Relaxed structures: SrSnO3

In SrSnO3, one Sn atom in 6 was replaced by Se or Pt. All runs used one cell of 30 atoms, in which the atoms and the lattice relaxed.

SrSnO3 (Imma), relaxed in HISS+SOC:
{"group": "Imma", "cell": {"a": 5.677, "b": 7.992, "c": 5.712}, "sites": [["O", "4e", 0, 0.25, 0.07], ["O", "8g", 0.25, 0.038, 0.75], ["Sn", "4a", 0, 0, 0], ["Sr", "4e", 0, 0.25, 0.5068]]}

Se substituting for Sn in SrSnO3 (Imma), 1 in 6, relaxed in HSE06:
{"group": "C2/m", "cell": {"a": 9.864, "b": 17.11, "c": 5.74, "beta": 125.51}, "sites": [["O", "4i", 0.2468, 0.5, 0.8161], ["O", "8j", 0.0362, 0.4178, 0.2888], ["O", "8j", 0.0405, "1/12", 0.29], ["O", "8j", 0.041, 0.2503, 0.2924], ["O", "8j", 0.2499, 0.3347, 0.1769], ["Se", "2d", 0, 0.5, 0.5], ["Sn", "2a", 0, 0, 0], ["Sn", "4g", 0, 0.3325, 0], ["Sn", "4h", 0, 0.1665, 0.5], ["Sr", "4i", 0.2454, 0.5, 0.2526], ["Sr", "8j", 0.2471, 0.3356, 0.7396]]}

Se substituting for Sn in SrSnO3 (Imma), 1 in 6, relaxed in PBEsol:
{"group": "C2/m", "cell": {"a": 9.871, "b": 17.105, "c": 5.754, "beta": 125.54}, "sites": [["O", "4i", 0.2468, 0.5, 0.8225], ["O", "8j", 0.04, 0.4178, 0.2927], ["O", "8j", 0.0455, 0.0833, 0.2951], ["O", "8j", 0.0459, 0.2503, 0.2973], ["O", "8j", 0.25, 0.335, 0.1701], ["Se", "2d", 0, 0.5, 0.5], ["Sn", "2a", 0, 0, 0], ["Sn", "4g", 0, 0.3324, 0], ["Sn", "4h", 0, 0.1665, 0.5], ["Sr", "4i", 0.2452, 0.5, 0.254], ["Sr", "8j", 0.2469, 0.3357, 0.7377]]}

Se substituting for Sn in SrSnO3 (Imma), 1 in 6, relaxed in r2SCAN:
{"group": "C2/m", "cell": {"a": 9.886, "b": 17.134, "c": 5.758, "beta": 125.55}, "sites": [["O", "4i", 0.2475, 0.5, 0.8177], ["O", "8j", 0.0366, 0.4174, 0.2885], ["O", "8j", 0.0403, 0.0833, 0.2899], ["O", "8j", 0.0408, 0.2502, 0.2921], ["O", "8j", 0.2499, 0.3345, 0.1774], ["Se", "2d", 0, 0.5, 0.5], ["Sn", "2a", 0, 0, 0], ["Sn", "4g", 0, 0.3322, 0], ["Sn", "4h", 0, 0.1664, 0.5], ["Sr", "4i", 0.2454, 0.5, 0.2525], ["Sr", "8j", 0.2471, 0.3356, 0.7403]]}

Se substituting for Sn in SrSnO3 (Imma), 1 in 6, relaxed in HISS+SOC:
{"group": "C2/m", "cell": {"a": 9.807, "b": 17.006, "c": 5.704, "beta": 125.51}, "sites": [["O", "4i", 0.2469, 0.5, 0.8126], ["O", "8j", 0.0341, 0.4178, 0.2866], ["O", "8j", 0.0379, 0.0834, 0.2874], ["O", "8j", 0.0384, 0.2503, 0.2896], ["O", "8j", 0.2499, 0.3344, 0.1808], ["Se", "2d", 0, 0.5, 0.5], ["Sn", "2a", 0, 0, 0], ["Sn", "4g", 0, 0.3326, 0], ["Sn", "4h", 0, 0.1665, 0.5], ["Sr", "4i", 0.2457, 0.5, 0.2519], ["Sr", "8j", 0.2475, 0.3354, 0.7409]]}

Pt substituting for Sn in SrSnO3 (Imma), 1 in 6, relaxed in HSE06:
{"group": "C2/m", "cell": {"a": 9.837, "b": 17.039, "c": 5.734, "beta": 125.53}, "sites": [["O", "4i", 0.2464, 0.5, 0.824], ["O", "8j", 0.0388, 0.0833, 0.2876], ["O", "8j", 0.0404, 0.2505, 0.2914], ["O", "8j", 0.043, 0.4179, 0.296], ["O", "8j", 0.2491, 0.3352, 0.1772], ["Pt", "2d", 0, 0.5, 0.5], ["Sn", "2a", 0, 0, 0], ["Sn", "4g", 0, 0.3333, 0], ["Sn", "4h", 0, 0.1668, 0.5], ["Sr", "4i", 0.2462, 0.5, 0.2552], ["Sr", "8j", 0.2469, 0.3365, 0.7404]]}

Pt substituting for Sn in SrSnO3 (Imma), 1 in 6, relaxed in PBEsol:
{"group": "C2/m", "cell": {"a": 9.847, "b": 17.021, "c": 5.752, "beta": 125.56}, "sites": [["O", "4i", 0.2462, 0.5, 0.8311], ["O", "8j", 0.0425, 0.0833, 0.2915], ["O", "8j", 0.0451, 0.2507, 0.2959], ["O", "8j", 0.0491, 0.4181, 0.3025], ["O", "8j", 0.2492, 0.3354, 0.1708], ["Pt", "2d", 0, 0.5, 0.5], ["Sn", "2a", 0, 0, 0], ["Sn", "4g", 0, 0.3338, 0], ["Sn", "4h", 0, 0.167, 0.5], ["Sr", "4i", 0.2478, 0.5, 0.2585], ["Sr", "8j", 0.2474, 0.3365, 0.7395]]}

Pt substituting for Sn in SrSnO3 (Imma), 1 in 6, relaxed in r2SCAN:
{"group": "C2/m", "cell": {"a": 9.861, "b": 17.062, "c": 5.754, "beta": 125.57}, "sites": [["O", "4i", 0.2472, 0.5, 0.8258], ["O", "8j", 0.0386, 0.0833, 0.2874], ["O", "8j", 0.0401, 0.2504, 0.291], ["O", "8j", 0.0437, 0.4176, 0.2959], ["O", "8j", 0.2492, 0.3349, 0.1778], ["Pt", "2d", 0, 0.5, 0.5], ["Sn", "2a", 0, 0, 0], ["Sn", "4g", 0, 0.3332, 0], ["Sn", "4h", 0, 0.1667, 0.5], ["Sr", "4i", 0.2465, 0.5, 0.2554], ["Sr", "8j", 0.247, 0.3364, 0.7412]]}

Pt substituting for Sn in SrSnO3 (Imma), 1 in 6, relaxed in HISS+SOC:
{"group": "C2/m", "cell": {"a": 9.783, "b": 16.945, "c": 5.698, "beta": 125.54}, "sites": [["O", "4i", 0.2465, 0.5, 0.8189], ["O", "8j", 0.0365, 0.0833, 0.2853], ["O", "8j", 0.0377, 0.2505, 0.2886], ["O", "8j", 0.0393, 0.4179, 0.2922], ["O", "8j", 0.2492, 0.335, 0.1812], ["Pt", "2d", 0, 0.5, 0.5], ["Sn", "2a", 0, 0, 0], ["Sn", "4g", 0, 0.3334, 0], ["Sn", "4h", 0, 0.1667, 0.5], ["Sr", "4i", 0.2463, 0.5, 0.2538], ["Sr", "8j", 0.2473, 0.3361, 0.7415]]}
